Relaxed structures: Sn3Pb2Si3

Hydrostatic pressure was applied to Sn3Pb2Si3. The atoms and the lattice relaxed at each pressure.

Sn3Pb2Si3 (Amm2), relaxed in LDA (VASP):
{"group": "Amm2", "cell": {"a": 4.342, "b": 8.658, "c": 12.49}, "sites": [["Pb", "2a", 0, 0, 0.4858], ["Pb", "2b", 0.5, 0, 0.1153], ["Si", "2a", 0, 0, 0.9872], ["Si", "4d", 0, 0.2296, 0.879], ["Sn", "2b", 0.5, 0, 0.6268], ["Sn", "4e", 0.5, 0.2458, 0.7634]]}

Sn3Pb2Si3 (Amm2), relaxed in r2SCAN+rVV10+SOC (our DFT code):
{"group": "Amm2", "cell": {"a": 4.369, "b": 8.715, "c": 12.54}, "sites": [["Pb", "2a", 0, 0, 0.4863], ["Pb", "2b", 0.5, 0, 0.1151], ["Si", "2a", 0, 0, 0.9869], ["Si", "4d", 0, 0.2299, 0.8793], ["Sn", "2b", 0.5, 0, 0.6265], ["Sn", "4e", 0.5, 0.2459, 0.7633]]}

Sn3Pb2Si3 (Amm2), relaxed in mBEEF (VASP):
{"group": "Amm2", "cell": {"a": 4.387, "b": 8.712, "c": 12.615}, "sites": [["Pb", "2a", 0, 0, 0.4876], ["Pb", "2b", 0.5, 0, 0.115], ["Si", "2a", 0, 0, 0.9858], ["Si", "4d", 0, 0.2297, 0.879], ["Sn", "2b", 0.5, 0, 0.6265], ["Sn", "4e", 0.5, 0.2453, 0.7635]]}

Sn3Pb2Si3 (Amm2), relaxed in HISS (our DFT code):
{"group": "Amm2", "cell": {"a": 4.368, "b": 8.678, "c": 12.46}, "sites": [["Pb", "2a", 0, 0, 0.4877], ["Pb", "2b", 0.5, 0, 0.1152], ["Si", "2a", 0, 0, 0.9873], ["Si", "4d", 0, 0.232, 0.8789], ["Sn", "2b", 0.5, 0, 0.6263], ["Sn", "4e", 0.5, 0.2458, 0.7629]]}

Sn3Pb2Si3 (Amm2), at 1 GPa, relaxed in r2SCAN (our DFT code):
{"group": "Amm2", "cell": {"a": 4.364, "b": 8.702, "c": 12.56}, "sites": [["Pb", "2a", 0, 0, 0.4861], ["Pb", "2b", 0.5, 0, 0.1152], ["Si", "2a", 0, 0, 0.9866], ["Si", "4d", 0, 0.2295, 0.8792], ["Sn", "2b", 0.5, 0, 0.6267], ["Sn", "4e", 0.5, 0.2455, 0.7635]]}

Sn3Pb2Si3 (Amm2), at 1 GPa, relaxed in PBEsol (our DFT code):
{"group": "Amm2", "cell": {"a": 4.343, "b": 8.663, "c": 12.525}, "sites": [["Pb", "2a", 0, 0, 0.4847], ["Pb", "2b", 0.5, 0, 0.1153], ["Si", "2a", 0, 0, 0.9873], ["Si", "4d", 0, 0.2286, 0.8792], ["Sn", "2b", 0.5, 0, 0.6265], ["Sn", "4e", 0.5, 0.2456, 0.7639]]}

Sn3Pb2Si3 (Amm2), at 1 GPa, relaxed in LDA (VASP):
{"group": "Amm2", "cell": {"a": 4.315, "b": 8.603, "c": 12.413}, "sites": [["Pb", "2a", 0, 0, 0.4853], ["Pb", "2b", 0.5, 0, 0.1154], ["Si", "2a", 0, 0, 0.9875], ["Si", "4d", 0, 0.2296, 0.8791], ["Sn", "2b", 0.5, 0, 0.6265], ["Sn", "4e", 0.5, 0.2459, 0.7635]]}

Sn3Pb2Si3 (Amm2), at 1 GPa, relaxed in r2SCAN+rVV10+SOC (our DFT code):
{"group": "Amm2", "cell": {"a": 4.342, "b": 8.66, "c": 12.461}, "sites": [["Pb", "2a", 0, 0, 0.4858], ["Pb", "2b", 0.5, 0, 0.1153], ["Si", "2a", 0, 0, 0.9873], ["Si", "4d", 0, 0.2299, 0.8794], ["Sn", "2b", 0.5, 0, 0.6262], ["Sn", "4e", 0.5, 0.246, 0.7634]]}

Sn3Pb2Si3 (Amm2), at 1 GPa, relaxed in HSE06 (our DFT code):
{"group": "Amm2", "cell": {"a": 4.365, "b": 8.67, "c": 12.502}, "sites": [["Pb", "2a", 0, 0, 0.4866], ["Pb", "2b", 0.5, 0, 0.1151], ["Si", "2a", 0, 0, 0.9872], ["Si", "4d", 0, 0.2305, 0.879], ["Sn", "2b", 0.5, 0, 0.626], ["Sn", "4e", 0.5, 0.2454, 0.7636]]}

Sn3Pb2Si3 (Amm2), at 2 GPa, relaxed in r2SCAN (our DFT code):
{"group": "Amm2", "cell": {"a": 4.337, "b": 8.649, "c": 12.484}, "sites": [["Pb", "2a", 0, 0, 0.4856], ["Pb", "2b", 0.5, 0, 0.1153], ["Si", "2a", 0, 0, 0.987], ["Si", "4d", 0, 0.2295, 0.8792], ["Sn", "2b", 0.5, 0, 0.6265], ["Sn", "4e", 0.5, 0.2456, 0.7636]]}

Sn3Pb2Si3 (Amm2), at 2 GPa, relaxed in PBEsol (our DFT code):
{"group": "Amm2", "cell": {"a": 4.316, "b": 8.61, "c": 12.448}, "sites": [["Pb", "2a", 0, 0, 0.484], ["Pb", "2b", 0.5, 0, 0.1157], ["Si", "2a", 0, 0, 0.9879], ["Si", "4d", 0, 0.2283, 0.8793], ["Sn", "2b", 0.5, 0, 0.626], ["Sn", "4e", 0.5, 0.2454, 0.7639]]}

Sn3Pb2Si3 (Amm2), at 2 GPa, relaxed in LDA (VASP):
{"group": "Amm2", "cell": {"a": 4.289, "b": 8.554, "c": 12.342}, "sites": [["Pb", "2a", 0, 0, 0.4847], ["Pb", "2b", 0.5, 0, 0.1156], ["Si", "2a", 0, 0, 0.9879], ["Si", "4d", 0, 0.2294, 0.8792], ["Sn", "2b", 0.5, 0, 0.6263], ["Sn", "4e", 0.5, 0.2459, 0.7636]]}

Sn3Pb2Si3 (Amm2), at 2 GPa, relaxed in r2SCAN+rVV10+SOC (our DFT code):
{"group": "Amm2", "cell": {"a": 4.316, "b": 8.612, "c": 12.389}, "sites": [["Pb", "2a", 0, 0, 0.4853], ["Pb", "2b", 0.5, 0, 0.1154], ["Si", "2a", 0, 0, 0.9875], ["Si", "4d", 0, 0.2298, 0.8794], ["Sn", "2b", 0.5, 0, 0.626], ["Sn", "4e", 0.5, 0.2461, 0.7634]]}

Sn3Pb2Si3 (Amm2), at 2 GPa, relaxed in HSE06 (our DFT code):
{"group": "Amm2", "cell": {"a": 4.34, "b": 8.62, "c": 12.425}, "sites": [["Pb", "2a", 0, 0, 0.4862], ["Pb", "2b", 0.5, 0, 0.1151], ["Si", "2a", 0, 0, 0.9874], ["Si", "4d", 0, 0.2305, 0.8791], ["Sn", "2b", 0.5, 0, 0.6258], ["Sn", "4e", 0.5, 0.2456, 0.7636]]}

Sn3Pb2Si3 (Amm2), at 3 GPa, relaxed in r2SCAN (our DFT code):
{"group": "Amm2", "cell": {"a": 4.313, "b": 8.602, "c": 12.416}, "sites": [["Pb", "2a", 0, 0, 0.485], ["Pb", "2b", 0.5, 0, 0.1156], ["Si", "2a", 0, 0, 0.9874], ["Si", "4d", 0, 0.2293, 0.8793], ["Sn", "2b", 0.5, 0, 0.6262], ["Sn", "4e", 0.5, 0.2455, 0.7637]]}

Sn3Pb2Si3 (Amm2), at 3 GPa, relaxed in PBEsol (our DFT code):
{"group": "Amm2", "cell": {"a": 4.292, "b": 8.562, "c": 12.375}, "sites": [["Pb", "2a", 0, 0, 0.483], ["Pb", "2b", 0.5, 0, 0.1163], ["Si", "2a", 0, 0, 0.9886], ["Si", "4d", 0, 0.2278, 0.8794], ["Sn", "2b", 0.5, 0, 0.6252], ["Sn", "4e", 0.5, 0.2449, 0.764]]}

Sn3Pb2Si3 (Amm2), at 3 GPa, relaxed in LDA (VASP):
{"group": "Amm2", "cell": {"a": 4.266, "b": 8.506, "c": 12.277}, "sites": [["Pb", "2a", 0, 0, 0.4839], ["Pb", "2b", 0.5, 0, 0.1161], ["Si", "2a", 0, 0, 0.9885], ["Si", "4d", 0, 0.229, 0.8793], ["Sn", "2b", 0.5, 0, 0.6257], ["Sn", "4e", 0.5, 0.2456, 0.7637]]}

Sn3Pb2Si3 (Amm2), at 3 GPa, relaxed in r2SCAN+rVV10+SOC (our DFT code):
{"group": "Amm2", "cell": {"a": 4.293, "b": 8.562, "c": 12.326}, "sites": [["Pb", "2a", 0, 0, 0.4847], ["Pb", "2b", 0.5, 0, 0.1156], ["Si", "2a", 0, 0, 0.988], ["Si", "4d", 0, 0.2296, 0.8795], ["Sn", "2b", 0.5, 0, 0.6256], ["Sn", "4e", 0.5, 0.246, 0.7635]]}

Sn3Pb2Si3 (Amm2), at 3 GPa, relaxed in mBEEF (VASP):
{"group": "Amm2", "cell": {"a": 4.313, "b": 8.562, "c": 12.365}, "sites": [["Pb", "2a", 0, 0, 0.4854], ["Pb", "2b", 0.5, 0, 0.1166], ["Si", "2a", 0, 0, 0.9884], ["Si", "4d", 0, 0.2288, 0.8795], ["Sn", "2b", 0.5, 0, 0.6244], ["Sn", "4e", 0.5, 0.2444, 0.7631]]}

Sn3Pb2Si3 (Amm2), at 3 GPa, relaxed in HSE06 (our DFT code):
{"group": "Amm2", "cell": {"a": 4.318, "b": 8.568, "c": 12.36}, "sites": [["Pb", "2a", 0, 0, 0.4857], ["Pb", "2b", 0.5, 0, 0.1154], ["Si", "2a", 0, 0, 0.9879], ["Si", "4d", 0, 0.2302, 0.8791], ["Sn", "2b", 0.5, 0, 0.6254], ["Sn", "4e", 0.5, 0.2455, 0.7637]]}

Sn3Pb2Si3 (Amm2), at 3 GPa, relaxed in HISS (our DFT code):
{"group": "Amm2", "cell": {"a": 4.297, "b": 8.537, "c": 12.26}, "sites": [["Pb", "2a", 0, 0, 0.4866], ["Pb", "2b", 0.5, 0, 0.1152], ["Si", "2a", 0, 0, 0.9879], ["Si", "4d", 0, 0.2318, 0.8791], ["Sn", "2b", 0.5, 0, 0.6259], ["Sn", "4e", 0.5, 0.2463, 0.7631]]}
